Relaxed structures: Ga5AlAsSb5

The amount of Sn in Ga5AlAsSb5 was varied, by putting it in place of one Ga atom (site 4 of 5) in cells of 36, 24 and 12 atoms. In each cell the atoms and the lattice relaxed.

Sn substituting for Ga (site 4 of 5) in Ga5AlAsSb5 (Cm), 6.67% Sn, relaxed in PBE (VASP):
36
Lattice="-2.8189 0 9.996 -8.0631 -6.5867 -0.0198 8.0631 -6.5867 0.0198" pbc="T T T"
Ga 4.381 -8.801 0.621
Ga -3.697 -6.587 0.635
Ga 4.381 -4.373 0.621
Ga 0.498 -10.948 1.158
Ga 0.466 -6.587 1.174
Ga 0.498 -2.225 1.158
Sb 1.928 -8.767 1.809
Sb -6.181 -6.587 1.794
Sb 1.928 -4.406 1.809
As -1.787 -10.816 2.287
As -1.804 -6.587 2.339
As -1.787 -2.358 2.287
Ga -1.95 -8.716 3.741
Sn 6.137 -6.587 3.713
Ga -1.95 -4.457 3.741
Al 2.341 -8.813 4.444
Al -5.692 -6.587 4.42
Al 2.341 -4.36 4.444
Sb -4.303 -8.776 5.08
Sb -4.303 -4.397 5.08
Sb 3.65 -6.587 5.17
Sb -0.047 -8.771 5.679
Sb -0.047 -4.402 5.679
Sb -8.019 -6.587 5.776
Ga -0.267 -10.937 7.267
Ga -0.251 -6.587 7.256
Ga -0.267 -2.237 7.267
Ga -3.981 -8.769 7.745
Ga -3.981 -4.405 7.745
Ga 4.106 -6.587 7.814
Sb -2.645 -10.96 8.497
Sb -2.635 -6.587 8.501
Sb -2.645 -2.213 8.497
Sb -6.337 -8.77 9.055
Sb 1.741 -6.587 9.091
Sb -6.337 -4.403 9.055

Sn substituting for Ga (site 4 of 5) in Ga5AlAsSb5 (Cm), 10% Sn, relaxed in PBE (VASP):
24
Lattice="-8.0766 2.1999 -0.0149 0.0031 8.8109 -0.02 2.8347 -4.3815 -9.9955" pbc="T T T"
Ga -0.845 -2.2 -9.397
Ga -0.881 2.264 -9.379
Ga -4.747 -0.011 -8.859
Ga -4.748 4.463 -8.878
Sb -3.363 2.227 -8.208
Sb -3.289 6.627 -8.23
As 1.052 -2.355 -7.713
As 1.047 2.391 -7.733
Sn 0.908 0.026 -6.331
Ga 0.875 4.42 -6.245
Al -2.894 2.231 -5.573
Al -2.903 6.586 -5.587
Sb -1.587 -0.002 -4.865
Sb -1.484 4.41 -4.923
Sb -5.288 6.596 -4.345
Sb -5.21 2.22 -4.209
Ga -5.506 8.781 -2.778
Ga -5.51 4.452 -2.717
Ga -1.168 4.412 -2.252
Ga -1.15 -0.005 -2.217
Sb 0.168 2.21 -1.508
Sb 0.189 6.602 -1.53
Sb -3.523 8.801 -0.974
Sb -3.506 4.42 -0.91

Sn substituting for Ga (site 4 of 5) in Ga5AlAsSb5 (Cm), 20% Sn, relaxed in PBE (VASP):
12
Lattice="0 -4.4336 0 -8.1255 2.2168 -0.021 2.8398 0 -10.142" pbc="T T T"
Ga -0.911 -2.217 -9.549
Ga -4.747 0 -9.04
Sb -3.356 -2.217 -8.315
As 1.062 -2.217 -7.947
Sn 0.881 0 -6.365
Al -2.94 -2.217 -5.657
Sb -1.632 0 -4.899
Sb -5.235 -2.217 -4.268
Ga -5.523 0 -2.753
Ga -1.176 0 -2.232
Sb 0.19 -2.217 -1.543
Sb -3.55 0 -0.936
